Relaxed structures: Mg14InBi

One point defect at a time was put into Mg14InBi: Bi-on-Mg antisite (site 3 of 5); Mg vacancy (site 5 of 5); Mg interstitial. The perfect cell has 32 atoms. Its lattice was held, and the atoms relaxed.

A neutral Bi-on-Mg antisite (site 3 of 5) in Mg14InBi (P4/mmm), 32-atom cell, relaxed in r2SCAN:
{"group": "Fmmm", "cell": {"a": 12.694, "b": 12.694, "c": 18.227}, "sites": [["Bi", "4a", 0, 0, 0], ["Bi", "8h", 0, 0.2351, 0.5], ["In", "8g", 0.241, 0, 0.5], ["Mg", "4b", 0, 0, 0.5], ["Mg", "8c", 0, 0.25, 0.25], ["Mg", "8d", 0.25, 0, 0.25], ["Mg", "8e", 0.25, 0.25, 0], ["Mg", "8f", 0.25, 0.25, 0.25], ["Mg", "8i", 0, 0, 0.2496], ["Mg", "32p", 0.1268, 0.1233, 0.3729], ["Mg", "32p", 0.1272, 0.1253, 0.1259]]}

A neutral Bi-on-Mg antisite (site 3 of 5) in Mg14InBi (P4/mmm), 32-atom cell, relaxed in PBEsol:
{"group": "Fmmm", "cell": {"a": 12.693, "b": 12.693, "c": 18.149}, "sites": [["Bi", "4a", 0, 0, 0], ["Bi", "8h", 0, 0.2373, 0.5], ["In", "8g", 0.2409, 0, 0.5], ["Mg", "4b", 0, 0, 0.5], ["Mg", "8c", 0, 0.25, 0.25], ["Mg", "8d", 0.25, 0, 0.25], ["Mg", "8e", 0.25, 0.25, 0], ["Mg", "8f", 0.25, 0.25, 0.25], ["Mg", "8i", 0, 0, 0.2494], ["Mg", "32p", 0.1267, 0.1233, 0.3728], ["Mg", "32p", 0.1273, 0.1254, 0.1259]]}

A neutral Mg vacancy (site 5 of 5) in Mg14InBi (P4/mmm), 32-atom cell, relaxed in r2SCAN:
31
Lattice="-6.347 6.347 0 -6.347 -6.347 0 0 6.347 9.1136" pbc="T T T"
Mg -6.348 -3.172 -0.001
Mg -9.519 -0.001 -0.001
Mg -6.347 0 0.009
Mg -3.168 -0.005 0.01
Mg -6.352 3.179 0.01
Mg -3.174 3.173 0.016
Mg -7.923 -1.576 2.29
Mg -4.774 -1.606 2.271
Mg -7.953 1.573 2.271
Mg -4.768 1.579 2.277
Mg -1.495 1.558 2.285
Mg -7.922 4.772 2.262
Mg -4.789 4.852 2.285
Mg -9.574 0.049 4.53
Mg -12.645 3.12 4.53
Bi -9.526 3.169 4.528
In -6.352 -0.005 4.564
Mg -6.348 3.177 4.555
Bi -3.171 3.176 4.576
Mg -9.517 6.346 4.555
In -6.352 6.342 4.567
Mg -7.929 1.571 6.842
Mg -11.123 4.765 6.842
Mg -7.931 4.763 6.826
Mg -4.784 4.786 6.84
Mg -1.571 4.776 6.823
Mg -7.908 7.91 6.84
Mg -4.778 1.569 6.852
Mg -4.776 7.918 6.865
Mg -6.343 0.004 9.107
Mg -3.169 3.178 9.1

A neutral Mg vacancy (site 5 of 5) in Mg14InBi (P4/mmm), 32-atom cell, relaxed in PBEsol:
31
Lattice="-6.3466 6.3466 0 -6.3466 -6.3466 0 0 6.3466 9.0746" pbc="T T T"
Mg -6.335 -6.335 -0.001
Mg -6.344 -3.178 0.006
Mg -9.524 0.003 0.006
Mg -6.349 -0.003 0.011
Mg -3.167 -0.003 0.01
Mg -6.35 3.179 0.01
Mg -3.172 3.174 0.017
Mg -7.922 -1.576 2.281
Mg -4.774 -1.611 2.261
Mg -7.957 1.573 2.261
Mg -4.769 1.578 2.268
Mg -1.489 1.557 2.276
Mg -7.92 4.773 2.254
Mg -4.789 4.858 2.276
In -6.353 -0.006 4.541
Mg -9.578 0.052 4.503
Mg -12.642 3.115 4.503
Bi -9.528 3.165 4.504
Mg -6.347 3.177 4.534
Mg -9.516 6.346 4.534
In -6.35 6.343 4.548
Bi -3.168 3.178 4.555
Mg -7.928 1.571 6.81
Mg -4.778 1.569 6.818
Mg -11.122 4.766 6.81
Mg -7.93 4.763 6.8
Mg -4.783 4.785 6.811
Mg -1.57 4.776 6.792
Mg -7.909 7.91 6.811
Mg -4.775 7.918 6.838
Mg -3.176 3.17 9.07

A neutral Mg interstitial in Mg14InBi (P4/mmm), 32-atom cell, relaxed in r2SCAN:
{"group": "I4mm", "cell": {"a": 8.976, "c": 18.227}, "sites": [["Bi", "2a", 0, 0, 0.3277], ["Bi", "2a", 0, 0, 0.7438], ["In", "4b", 0, 0.5, 0.245], ["Mg", "2a", 0, 0, 0.0052], ["Mg", "2a", 0, 0, 0.1793], ["Mg", "2a", 0, 0, 0.4935], ["Mg", "4b", 0, 0.5, 0.4983], ["Mg", "8c", 0.24, 0.24, 0.2441], ["Mg", "8c", 0.248, 0.248, 0.9962], ["Mg", "8d", 0, 0.2395, 0.8717], ["Mg", "8d", 0, 0.2428, 0.6172], ["Mg", "8d", 0, 0.2818, 0.1169], ["Mg", "8d", 0, 0.2965, 0.3762]]}

A neutral Mg interstitial in Mg14InBi (P4/mmm), 32-atom cell, relaxed in PBEsol:
{"group": "I4mm", "cell": {"a": 8.975, "c": 18.149}, "sites": [["Bi", "2a", 0, 0, 0.3403], ["Bi", "2a", 0, 0, 0.7422], ["In", "4b", 0, 0.5, 0.2402], ["Mg", "2a", 0, 0, 0.0039], ["Mg", "2a", 0, 0, 0.1904], ["Mg", "2a", 0, 0, 0.5006], ["Mg", "4b", 0, 0.5, 0.4994], ["Mg", "8c", 0.2408, 0.2408, 0.2443], ["Mg", "8c", 0.2493, 0.2493, 0.9946], ["Mg", "8d", 0, 0.237, 0.8713], ["Mg", "8d", 0, 0.2468, 0.6179], ["Mg", "8d", 0, 0.2724, 0.1158], ["Mg", "8d", 0, 0.3056, 0.3731]]}
